Relaxed structures from a DFT study of interstitial Ta in GaN (P63mc)

They can include metastable forms and reference structures, such as a clean host or a free molecule. Learned potentials proposed many of the starting structures, and made any amorphous part.

A periodic cell (Ga36N36Ta, charge +5), relaxed in r2SCAN:
73
Lattice="9.5516 0 0 4.7758 8.2719 0 0 0 10.3689" pbc="T T T"
Ga 3.138 1.872 0.013
Ga 9.468 1.868 0.014
Ga 7.912 4.562 0.014
Ga 6.311 7.357 0.008
Ga 9.526 7.351 0.013
Ga 6.351 1.865 0.062
N 4.729 4.584 1.901
N 11.076 4.592 1.902
N 12.672 7.372 1.901
N 6.3 1.834 1.998
N 9.471 1.85 1.954
N 3.126 1.854 1.967
N 7.899 4.572 1.954
N 6.301 7.349 2.026
N 9.506 7.349 1.967
Ga 4.652 6.398 2.445
Ga 1.516 0.967 2.459
Ga 3.122 3.722 2.497
Ga 7.933 6.396 2.458
Ga 11.121 6.411 2.497
Ga 4.708 0.916 2.55
Ga 7.894 0.918 2.581
Ga 6.303 3.673 2.58
Ga 9.502 3.683 2.569
N 7.893 0.922 4.54
N 1.54 0.95 4.521
N 6.305 3.672 4.54
N 9.508 3.686 4.526
N 3.129 3.786 4.465
N 4.622 6.382 4.477
N 7.932 6.427 4.52
N 11.181 6.386 4.466
N 4.651 0.883 4.611
Ta 6.235 7.311 4.914
Ga 3.109 2.046 4.971
Ga 9.664 7.238 4.968
Ga 6.309 1.841 5.19
Ga 9.431 1.891 5.186
Ga 4.728 4.547 5.186
Ga 7.914 4.517 5.185
Ga 11.079 4.595 5.172
Ga 12.64 7.391 5.187
Ga 3.331 0.118 6.385
N 6.426 7.423 6.929
N 3.136 1.827 7.131
N 6.354 1.864 7.126
N 9.484 1.863 7.115
N 4.746 4.606 7.114
N 7.918 4.574 7.114
N 11.095 4.602 7.106
N 9.489 7.368 7.132
N 12.701 7.373 7.115
Ga 7.92 0.938 7.794
Ga 3.138 3.74 7.78
Ga 6.335 3.684 7.794
Ga 9.51 3.687 7.784
Ga 4.665 6.404 7.788
Ga 11.146 6.414 7.78
Ga 1.425 1.055 7.904
Ga 7.965 6.271 7.904
Ga 4.924 1.039 7.99
N 7.906 0.94 9.722
N 3.139 3.68 9.696
N 6.328 3.674 9.722
N 9.503 3.685 9.71
N 11.093 6.447 9.696
N 4.747 6.452 9.697
N 1.538 0.928 9.777
N 4.74 0.935 9.827
N 7.909 6.436 9.777
Ga 4.742 4.589 10.326
Ga 11.088 4.6 10.331
Ga 12.682 7.382 10.327

A periodic cell (Ga36N36Ta, charge +2, atomic moments summing to 0.8 μB), relaxed in r2SCAN:
73
Lattice="9.5516 0 0 4.7758 8.2719 0 0 0 10.3689" pbc="T T T"
Ga 6.342 1.86 0.017
Ga 7.91 4.545 0
Ga 6.293 7.347 0.075
N 3.172 1.877 1.907
N 6.336 1.855 1.947
N 9.454 1.877 1.906
N 7.913 4.546 1.912
N 4.741 4.594 1.924
N 11.093 4.6 1.931
N 9.55 7.374 1.911
N 12.688 7.376 1.923
N 6.333 7.37 2.124
Ga 1.528 1.056 2.439
Ga 8.013 6.366 2.445
Ga 4.748 0.938 2.535
Ga 3.144 3.708 2.55
Ga 4.657 6.399 2.546
Ga 11.124 6.436 2.547
Ga 7.913 0.929 2.586
Ga 6.321 3.683 2.588
Ga 9.506 3.685 2.588
N 1.527 1.156 4.35
N 8.095 6.322 4.36
N 7.938 0.928 4.538
N 4.779 0.956 4.491
N 3.162 3.748 4.503
N 6.334 3.706 4.539
N 9.521 3.697 4.533
N 4.641 6.387 4.548
N 11.17 6.428 4.5
Ta 6.361 7.395 4.67
Ga 3.161 1.948 5.025
Ga 9.613 7.329 5.017
Ga 6.353 1.865 5.147
Ga 9.5 1.887 5.168
Ga 4.743 4.582 5.207
Ga 7.942 4.583 5.168
Ga 11.106 4.607 5.154
Ga 12.681 7.383 5.207
Ga 7.825 8.222 6.406
N 9.473 1.849 7.121
N 6.334 1.853 7.098
N 4.705 4.578 7.143
N 7.899 4.571 7.121
N 11.08 4.595 7.103
N 12.656 7.35 7.144
N 3.114 1.8 7.165
N 6.268 7.324 7.236
N 9.451 7.367 7.161
Ga 7.892 0.919 7.764
Ga 3.108 3.693 7.775
Ga 6.303 3.67 7.766
Ga 9.499 3.681 7.758
Ga 4.672 6.406 7.811
Ga 11.089 6.413 7.774
Ga 1.373 0.953 7.938
Ga 4.844 0.995 7.875
Ga 7.849 6.273 7.944
N 7.901 0.927 9.701
N 3.127 3.689 9.707
N 6.315 3.677 9.704
N 9.506 3.688 9.692
N 11.094 6.433 9.706
N 1.526 0.923 9.834
N 4.744 0.937 9.757
N 4.723 6.44 9.766
N 7.9 6.429 9.838
Ga 3.154 1.871 10.348
Ga 4.728 4.59 10.349
Ga 12.675 7.37 10.348
Ga 9.451 1.876 10.361
Ga 11.087 4.6 10.355
Ga 9.533 7.366 10.352

A periodic cell (Ga36N36Ta, charge +4, atomic moments summing to 0.8 μB), relaxed in r2SCAN:
73
Lattice="9.5516 0 0 4.7758 8.2719 0 0 0 10.3689" pbc="T T T"
Ga 6.319 1.884 0.016
Ga 9.515 1.864 0.021
Ga 7.9 4.617 0.017
Ta 11.142 6.442 1.748
N 3.158 1.777 1.918
N 11.074 4.463 1.862
N 6.407 7.398 1.917
N 9.465 7.395 1.946
N 12.824 7.482 1.859
N 6.32 1.854 1.965
N 9.518 1.86 1.966
N 4.723 4.62 1.951
N 7.915 4.62 1.966
Ga 3.18 3.548 2.473
Ga 4.885 6.493 2.473
Ga 1.546 0.942 2.591
Ga 4.75 0.966 2.635
Ga 7.926 1.011 2.627
Ga 6.329 3.694 2.594
Ga 9.456 3.663 2.627
Ga 7.906 6.424 2.635
Ga 12.487 5.658 3.795
N 1.53 0.956 4.528
N 6.328 3.7 4.531
N 3.1 3.793 4.528
N 4.635 6.448 4.524
N 4.72 0.957 4.561
N 7.902 0.975 4.564
N 9.479 3.705 4.564
N 7.899 6.467 4.561
N 11.115 6.454 4.81
Ga 3.115 1.85 5.183
Ga 6.31 1.886 5.203
Ga 9.503 1.872 5.196
Ga 7.891 4.625 5.202
Ga 6.324 7.409 5.183
Ga 9.472 7.401 5.218
Ga 4.824 4.569 5.276
Ga 10.941 4.555 5.411
Ga 12.672 7.556 5.41
N 3.124 1.868 7.112
N 6.31 1.878 7.136
N 9.499 1.865 7.128
N 7.893 4.617 7.135
N 6.308 7.381 7.111
N 4.727 4.617 7.168
N 9.5 7.379 7.189
N 11.077 4.606 7.309
N 12.689 7.402 7.306
Ga 4.726 0.969 7.75
Ga 7.89 6.444 7.749
Ga 1.53 0.949 7.761
Ga 7.903 1.023 7.8
Ga 3.164 3.67 7.785
Ga 6.324 3.698 7.807
Ga 9.433 3.67 7.801
Ga 4.766 6.446 7.782
Ga 11.078 6.47 7.798
N 1.541 0.949 9.713
N 4.747 0.972 9.703
N 7.913 1.017 9.726
N 3.186 3.664 9.728
N 6.328 3.703 9.748
N 9.453 3.675 9.727
N 4.788 6.437 9.724
N 7.905 6.433 9.7
N 11.127 6.448 10
Ga 11.092 4.423 10.202
Ga 12.864 7.492 10.196
Ga 3.142 1.827 10.336
Ga 6.359 7.393 10.332
Ga 9.37 7.46 10.254
Ga 4.753 4.61 10.353

A periodic cell (Ga70N70Ta, charge +3), relaxed in r2SCAN:
141
Lattice="9.5516 5.5146 -5.1844 3.1839 11.0292 5.1844 11.1435 -2.7573 5.1844" pbc="T T T"
N 7.947 4.61 -3.221
N 11.098 4.622 -3.246
N 9.542 7.358 -3.218
Ga 6.363 3.685 -2.584
Ga 9.512 3.677 -2.587
Ga 7.959 6.439 -2.561
Ga 11.13 6.463 -2.587
Ga 12.561 3.752 -2.45
N 1.584 0.948 -0.637
N 6.368 3.685 -0.638
N 9.563 3.675 -0.645
N 12.725 3.674 -0.578
N 7.966 6.438 -0.596
N 11.155 6.425 -0.642
N 14.332 6.423 -0.631
N 9.567 9.199 -0.641
N 12.737 9.178 -0.645
N 14.284 11.922 -0.599
N 11.134 11.954 -0.645
N 15.938 3.685 -0.549
Ga 9.557 1.843 0.006
Ga 12.715 1.826 0.043
Ga 3.173 1.865 0.001
Ga 6.395 1.867 0.01
Ga 4.778 4.592 0.004
Ga 7.963 4.577 -0.023
Ga 11.117 4.609 0.038
Ga 14.326 4.607 0.046
Ga 12.738 7.349 0.003
Ga 15.925 7.338 0.015
Ga 6.369 7.352 0.02
Ga 9.576 7.366 -0.023
Ga 7.984 10.124 -0.023
Ga 11.159 10.118 -0.011
Ga 14.313 10.065 0.025
Ga 12.689 12.877 0.026
Ga 17.547 4.615 0.069
N 7.968 4.542 1.922
N 9.593 7.36 1.936
N 12.757 7.354 1.947
N 7.986 10.142 1.936
N 11.169 10.124 1.939
N 17.511 10.057 1.937
N 15.868 12.838 1.922
N 9.563 12.884 1.947
N 4.783 -0.936 1.992
N 3.186 1.825 1.951
N 6.372 1.825 1.96
N 9.567 1.839 1.954
N 12.734 1.838 1.974
N 15.915 1.843 1.979
N 1.595 4.597 1.96
N 4.778 4.581 1.961
N 11.147 4.59 1.97
N 14.33 4.589 1.98
N 17.517 4.599 2
N 15.926 7.335 1.963
N 19.103 7.342 1.967
N 14.329 10.098 1.962
N 12.725 12.875 1.963
N 6.374 7.355 2.079
Ga 8.034 6.371 2.437
Ga 6.35 9.285 2.436
Ga 9.583 9.209 2.531
Ga 11.147 0.921 2.611
Ga 14.324 0.927 2.61
Ga 4.777 0.962 2.619
Ga 7.986 0.95 2.61
Ga 3.177 3.67 2.594
Ga 6.368 3.667 2.595
Ga 9.569 3.659 2.596
Ga 12.741 3.67 2.61
Ga 15.924 3.679 2.621
Ga 4.716 6.399 2.571
Ga 11.188 6.423 2.564
Ga 14.333 6.426 2.601
Ga 17.515 6.431 2.624
Ga 20.701 6.437 2.594
Ga 12.735 9.182 2.597
Ga 15.901 9.157 2.597
Ga 19.122 9.165 2.598
Ga 14.272 11.916 2.611
Ga 7.973 11.992 2.563
Ga 11.135 11.952 2.597
Ga 17.489 11.76 2.733
N 8.066 6.325 4.411
N 6.326 9.332 4.41
N 6.365 3.667 4.549
N 9.575 3.653 4.547
N 11.222 6.402 4.521
N 14.336 6.428 4.547
N 3.176 9.191 4.55
N 9.597 9.216 4.497
N 12.748 9.189 4.548
N 15.924 9.2 4.54
N 19.102 9.203 4.543
N 7.972 12.03 4.521
N 11.149 11.958 4.549
N 9.552 -1.833 4.559
N 7.965 0.915 4.559
N 11.149 0.921 4.558
N 14.329 0.93 4.556
N 12.747 3.67 4.556
N 15.929 3.681 4.583
N 17.52 6.435 4.589
N 14.327 11.948 4.551
N 17.505 11.939 4.606
N 20.689 11.955 4.553
Ta 6.474 7.411 4.815
Ga 9.678 7.323 5.026
Ga 7.997 10.232 5.021
Ga 11.136 -0.903 5.2
Ga 9.563 1.823 5.2
Ga 12.738 1.839 5.195
Ga 7.982 4.507 5.178
Ga 11.163 4.572 5.186
Ga 14.327 4.598 5.188
Ga 12.775 7.362 5.194
Ga 15.906 7.364 5.162
Ga 11.183 10.132 5.179
Ga 14.334 10.112 5.19
Ga 17.51 10.08 5.222
Ga 20.694 10.113 5.187
Ga 4.711 10.172 5.178
Ga 19.112 12.859 5.23
Ga 22.278 12.879 5.199
Ga 7.987 8.289 6.5
N 11.134 4.604 7.136
N 14.316 4.605 7.145
N 12.726 7.364 7.144
N 15.878 7.387 7.108
N 11.196 10.141 7.136
N 14.336 10.123 7.138
N 9.54 7.367 7.175
N 17.508 10.116 7.154
Ga 12.727 3.674 7.779
Ga 11.182 6.414 7.803
Ga 14.32 6.439 7.78
Ga 12.775 9.198 7.794
Ga 15.913 9.214 7.781
Ga 9.736 9.298 7.954

A periodic cell (Ga70N70Ta, charge +1, atomic moments summing to 1.4 μB), relaxed in r2SCAN:
141
Lattice="9.5516 5.5146 -5.1844 3.1839 11.0292 5.1844 11.1435 -2.7573 5.1844" pbc="T T T"
N 7.945 4.591 -3.267
N 11.15 4.593 -3.212
N 9.55 7.365 -3.211
Ga 9.523 3.662 -2.651
Ga 6.368 3.67 -2.611
Ga 7.937 6.418 -2.641
Ga 11.144 6.439 -2.614
N 9.497 3.646 -0.714
N 6.363 3.677 -0.659
N 12.781 3.651 -0.702
N 7.912 6.415 -0.694
N 14.377 6.417 -0.707
N 9.539 9.24 -0.678
N 12.736 9.252 -0.711
N 1.594 0.919 -0.624
N 15.927 3.674 -0.627
N 11.136 6.441 -0.616
N 11.161 11.939 -0.586
Ga 11.132 4.481 -0.19
Ga 12.833 7.421 -0.182
Ga 9.449 7.407 -0.144
Ga 3.191 1.837 -0.008
Ga 6.37 1.843 -0.024
Ga 9.535 1.834 -0.008
Ga 12.749 1.834 -0.008
Ga 4.785 4.59 -0.017
Ga 7.952 4.589 -0.021
Ga 14.338 4.596 -0.032
Ga 17.495 4.601 0.017
Ga 6.352 7.344 -0.003
Ga 15.935 7.358 -0.016
Ga 7.945 10.107 0.033
Ga 11.144 10.102 0.011
Ga 14.329 10.12 0.002
Ga 12.755 12.854 0.023
N 11.121 4.375 1.727
N 12.925 7.481 1.734
N 9.418 7.42 1.818
N 4.792 -0.916 1.923
N 9.537 1.82 1.948
N 12.755 1.806 1.948
N 15.919 1.832 1.943
N 6.38 1.851 1.926
N 1.6 4.608 1.923
N 4.792 4.605 1.928
N 7.969 4.594 1.937
N 14.331 4.597 1.929
Ta 11.163 6.424 1.915
N 6.355 7.345 1.948
N 19.088 7.342 1.949
N 15.965 7.365 1.944
N 9.55 12.861 1.948
N 15.918 12.853 1.94
N 3.19 1.843 1.951
N 17.49 4.596 1.959
N 7.966 10.109 1.973
N 11.149 10.087 1.96
N 14.334 10.131 1.956
N 17.511 10.105 1.965
N 12.733 12.846 1.958
Ga 4.802 0.913 2.535
Ga 12.735 3.634 2.511
Ga 3.195 3.7 2.537
Ga 14.378 6.46 2.517
Ga 15.952 14.69 2.542
Ga 7.949 0.915 2.58
Ga 11.143 0.934 2.587
Ga 14.343 0.905 2.587
Ga 6.372 3.679 2.579
Ga 9.547 3.657 2.583
Ga 15.911 3.663 2.578
Ga 4.785 6.425 2.606
Ga 7.946 6.424 2.594
Ga 17.518 6.418 2.601
Ga 20.697 6.464 2.564
Ga 6.383 9.181 2.596
Ga 9.554 9.189 2.606
Ga 12.755 9.198 2.598
Ga 15.912 9.201 2.595
Ga 7.962 11.948 2.59
Ga 11.137 11.938 2.584
Ga 17.496 11.942 2.622
Ga 14.33 11.96 2.594
Ga 19.036 9.14 2.694
Ga 12.245 5.804 3.931
N 7.952 0.908 4.531
N 11.144 0.933 4.544
N 14.325 0.929 4.541
N 6.363 3.679 4.537
N 15.9 3.676 4.537
N 4.795 6.434 4.547
N 7.989 6.428 4.541
N 6.378 9.187 4.546
N 9.572 9.16 4.547
N 7.963 11.945 4.541
N 11.137 11.938 4.536
N 20.695 11.941 4.519
N 14.329 11.972 4.546
N 9.558 -1.803 4.616
N 9.525 3.65 4.551
N 12.686 3.747 4.552
N 14.251 6.441 4.561
N 17.494 6.427 4.554
N 3.212 9.18 4.603
N 12.749 9.226 4.564
N 15.901 9.187 4.553
N 19.068 9.178 4.616
N 17.505 11.928 4.567
Ga 11.16 -0.905 5.208
Ga 9.525 1.803 5.185
Ga 12.735 1.836 5.168
Ga 7.942 4.596 5.195
Ga 6.386 7.348 5.181
Ga 9.556 7.345 5.244
Ga 15.924 7.363 5.201
Ga 4.797 10.112 5.205
Ga 7.978 10.1 5.166
Ga 11.133 10.121 5.198
Ga 17.49 10.108 5.221
Ga 20.691 10.116 5.175
Ga 14.343 10.156 5.2
Ga 19.113 12.855 5.165
Ga 22.277 12.862 5.152
Ga 14.366 4.57 5.254
N 11.22 6.391 5.399
Ga 10.996 4.403 5.486
Ga 12.831 7.575 5.496
N 15.933 7.347 7.146
N 11.147 10.101 7.148
N 14.321 4.598 7.178
N 9.49 7.378 7.207
N 14.337 10.127 7.152
N 17.504 10.099 7.163
N 11.116 4.477 7.355
N 12.828 7.428 7.365
Ga 11.14 6.432 7.692
Ga 9.548 9.195 7.798
Ga 15.915 9.189 7.795
Ga 12.761 3.643 7.857
Ga 14.382 6.427 7.862
Ga 12.75 9.272 7.879

A periodic cell (Ga70N70Ta, charge +5), relaxed in r2SCAN:
141
Lattice="9.5516 5.5146 -5.1844 3.1839 11.0292 5.1844 11.1435 -2.7573 5.1844" pbc="T T T"
N 8.005 4.604 -3.26
N 11.159 4.584 -3.238
N 9.568 7.363 -3.249
Ga 6.458 3.649 -2.664
Ga 9.576 3.675 -2.596
Ga 7.973 6.432 -2.608
Ga 11.118 6.395 -2.584
N 6.515 3.606 -0.7
N 9.585 3.681 -0.651
N 7.967 6.435 -0.653
N 1.601 0.938 -0.647
N 12.754 3.675 -0.587
N 15.937 3.686 -0.629
N 11.143 6.436 -0.639
N 14.324 6.445 -0.631
N 9.556 9.192 -0.642
N 12.75 9.182 -0.533
N 11.143 11.964 -0.535
Ga 5.038 4.557 -0.261
Ga 3.178 1.824 0.025
Ga 6.385 1.787 -0.001
Ga 9.526 1.846 -0.043
Ga 12.73 1.835 -0.002
Ga 8.041 4.613 -0.005
Ga 11.15 4.603 -0.011
Ga 14.358 4.61 -0.019
Ga 17.531 4.607 -0.018
Ga 6.421 7.383 -0.001
Ga 9.559 7.355 0.006
Ga 15.921 7.369 -0.018
Ga 7.965 10.114 0.006
Ga 11.124 10.099 0.045
Ga 12.726 7.308 0.052
Ga 14.354 10.118 0.058
Ga 12.757 12.886 0.057
N 6.328 1.851 1.943
N 9.476 1.865 1.902
N 4.647 4.627 1.855
N 7.944 4.61 1.94
N 17.539 4.611 1.942
N 6.384 7.362 1.943
N 15.949 7.387 1.926
N 19.12 7.362 1.936
N 17.509 10.129 1.947
N 4.775 -0.931 1.967
N 3.175 1.79 1.961
N 15.976 1.849 1.971
N 11.128 4.609 1.96
N 14.365 4.639 1.97
N 9.552 7.356 1.953
N 12.716 7.355 1.972
N 7.963 10.108 1.953
N 11.132 10.103 1.966
N 14.327 10.118 1.983
N 9.545 12.849 1.971
N 12.742 12.863 1.983
N 15.922 12.869 1.981
N 12.714 1.827 2.11
N 1.625 4.614 2.082
Ga 10.936 0.8 2.43
Ga 14.428 0.878 2.464
Ga 15.964 3.703 2.528
Ga 12.75 3.786 2.465
Ga 14.349 6.524 2.522
Ga 4.782 0.878 2.606
Ga 7.92 0.913 2.583
Ga 6.409 3.656 2.586
Ga 9.54 3.676 2.589
Ga 7.985 6.442 2.607
Ga 11.127 6.449 2.612
Ga 17.517 6.446 2.577
Ga 20.632 6.397 2.614
Ga 6.387 9.208 2.607
Ga 9.546 9.188 2.611
Ga 12.723 9.201 2.595
Ga 15.93 9.213 2.589
Ga 19.057 9.189 2.601
Ga 7.965 11.927 2.611
Ga 11.146 11.932 2.595
Ga 14.336 11.953 2.621
Ga 17.509 11.956 2.617
Ga 15.925 14.7 2.616
Ga 4.892 6.501 2.697
Ga 3.226 3.444 2.817
Ga 12.557 1.736 4.185
N 10.991 0.83 4.418
N 9.551 -1.859 4.528
N 7.943 0.928 4.528
N 6.359 3.7 4.514
N 9.574 3.673 4.538
N 15.926 3.679 4.544
N 7.963 6.437 4.549
N 17.517 6.437 4.532
N 14.342 6.593 4.486
N 3.201 9.17 4.514
N 6.374 9.19 4.549
N 12.719 9.198 4.535
N 15.941 9.216 4.534
N 19.106 9.187 4.545
N 11.142 11.928 4.535
N 14.337 1.033 4.622
N 12.839 3.628 4.621
N 4.781 6.435 4.576
N 11.155 6.41 4.559
N 9.546 9.187 4.557
N 14.33 11.949 4.587
N 20.704 11.938 4.554
N 7.946 11.968 4.56
N 17.52 11.963 4.598
Ga 14.424 4.84 4.927
Ga 14.323 10.083 5.142
Ga 11.132 -0.955 5.175
Ga 9.515 1.845 5.175
Ga 7.968 4.609 5.183
Ga 11.129 4.596 5.21
Ga 6.397 7.369 5.223
Ga 9.548 7.354 5.201
Ga 12.7 7.392 5.184
Ga 15.976 7.413 5.18
Ga 4.793 10.11 5.182
Ga 7.96 10.106 5.2
Ga 11.136 10.105 5.185
Ga 17.521 10.111 5.174
Ga 20.652 10.123 5.236
Ga 19.131 12.887 5.166
Ga 22.303 12.861 5.165
Ta 14.084 2.618 6.183
N 14.291 4.469 7.04
N 11.097 4.611 7.147
N 12.726 7.312 7.127
N 15.925 7.332 7.125
N 14.313 10.032 7.086
N 11.139 10.107 7.138
N 17.515 10.091 7.145
N 9.54 7.358 7.152
Ga 11.111 6.46 7.791
Ga 14.33 6.48 7.771
Ga 9.551 9.191 7.781
Ga 12.711 9.159 7.767
Ga 15.913 9.181 7.773
Ga 12.556 3.829 7.999

A periodic cell (Ga70N70Ta, atomic moments summing to 0.7 μB), relaxed in r2SCAN:
141
Lattice="9.5516 5.5146 -5.1844 3.1839 11.0292 5.1844 11.1435 -2.7573 5.1844" pbc="T T T"
N 8.012 4.534 -3.24
N 11.166 4.613 -3.223
N 9.555 7.34 -3.246
Ga 6.348 3.68 -2.563
Ga 7.969 6.426 -2.615
Ga 11.165 6.469 -2.591
Ga 9.671 3.844 -2.313
N 11.027 11.809 -0.886
Ta 12.91 12.761 -0.818
N 7.955 6.417 -0.673
N 1.61 0.944 -0.642
N 6.384 3.663 -0.639
N 12.732 3.701 -0.591
N 15.911 3.676 -0.618
N 14.32 6.441 -0.616
N 11.148 6.452 -0.636
N 9.534 9.159 -0.648
N 12.736 9.206 -0.635
N 9.572 3.78 -0.438
Ga 9.565 1.827 -0.111
Ga 6.378 7.362 -0.057
Ga 12.739 1.832 -0.007
Ga 3.188 1.859 0.005
Ga 4.772 4.592 -0.047
Ga 14.329 4.604 0.021
Ga 17.504 4.61 -0.014
Ga 9.533 7.334 -0.001
Ga 12.731 7.37 0.008
Ga 15.912 7.37 0
Ga 7.954 10.095 -0.009
Ga 11.117 10.086 -0.02
Ga 6.324 1.85 0.079
Ga 7.926 4.624 0.063
Ga 11.188 4.651 0.098
Ga 14.302 10.091 0.122
N 14.228 12.011 0.335
Ga 11.654 13.479 1.218
N 9.543 1.835 1.915
N 1.583 4.528 1.868
N 4.779 4.569 1.866
N 17.522 4.576 1.936
N 15.928 7.341 1.947
N 19.11 7.346 1.932
N 6.405 7.364 1.861
N 9.61 12.839 1.948
N 4.784 -0.891 1.97
N 12.742 1.839 1.95
N 15.94 1.835 1.95
N 3.194 1.862 1.959
N 6.35 1.864 2.01
N 7.928 4.605 1.995
N 11.149 4.601 2.018
N 14.329 4.597 1.965
N 9.536 7.333 1.952
N 12.717 7.337 1.957
N 7.957 10.102 1.952
N 11.128 10.081 1.954
N 17.48 10.117 1.957
N 14.308 10.015 2.07
N 15.995 12.926 2.079
Ga 11.128 0.922 2.549
Ga 4.814 6.419 2.516
Ga 14.323 11.949 2.503
Ga 4.77 0.937 2.621
Ga 7.959 0.937 2.583
Ga 14.328 0.917 2.565
Ga 3.2 3.717 2.584
Ga 6.332 3.702 2.619
Ga 9.53 3.659 2.567
Ga 12.739 3.666 2.595
Ga 15.922 3.68 2.578
Ga 7.93 6.442 2.603
Ga 11.127 6.437 2.605
Ga 14.327 6.442 2.58
Ga 17.522 6.423 2.558
Ga 20.693 6.421 2.578
Ga 6.354 9.159 2.59
Ga 9.524 9.156 2.597
Ga 12.715 9.155 2.638
Ga 15.919 9.17 2.626
Ga 19.062 9.182 2.567
Ga 7.952 11.93 2.598
Ga 17.529 11.945 2.639
N 12.646 12.911 2.731
Ga 15.949 14.739 2.651
Ga 11.046 11.754 2.875
N 3.253 9.353 4.313
N 9.548 -1.815 4.547
N 7.946 0.933 4.543
N 11.122 0.915 4.507
N 14.335 0.916 4.503
N 9.507 3.674 4.524
N 12.713 3.665 4.538
N 15.912 3.682 4.524
N 11.107 6.444 4.542
N 17.521 6.432 4.496
N 14.321 6.454 4.529
N 19.076 9.172 4.526
N 20.695 11.949 4.5
N 6.321 3.713 4.568
N 7.903 6.444 4.557
N 6.373 9.188 4.556
N 9.531 9.178 4.554
N 12.703 9.198 4.575
N 15.931 9.189 4.56
N 14.379 11.919 4.565
N 17.539 11.942 4.581
N 7.954 11.955 4.551
N 11.055 11.877 4.749
Ga 12.728 1.805 5.116
Ga 11.099 4.596 5.127
Ga 14.305 4.606 5.133
Ga 15.947 7.357 5.134
Ga 20.684 10.075 5.071
Ga 22.317 12.881 5.078
Ga 11.151 -0.908 5.168
Ga 9.545 1.842 5.163
Ga 7.93 4.605 5.19
Ga 9.512 7.348 5.195
Ga 12.706 7.357 5.155
Ga 4.795 10.139 5.17
Ga 7.957 10.119 5.203
Ga 14.328 10.109 5.176
Ga 17.509 10.107 5.19
Ga 19.12 12.865 5.183
Ga 6.378 7.386 5.31
Ga 11.113 10.044 5.289
N 11.057 4.611 7.07
N 14.196 4.666 7.063
N 9.541 7.362 7.14
N 12.687 7.401 7.09
N 15.979 7.382 7.067
N 14.334 10.097 7.138
N 17.534 10.109 7.136
N 11.126 10.103 7.21
Ga 12.623 3.612 7.558
Ga 14.337 6.55 7.573
Ga 11.133 6.437 7.728
Ga 9.534 9.188 7.807
Ga 12.736 9.21 7.781
Ga 15.934 9.197 7.769
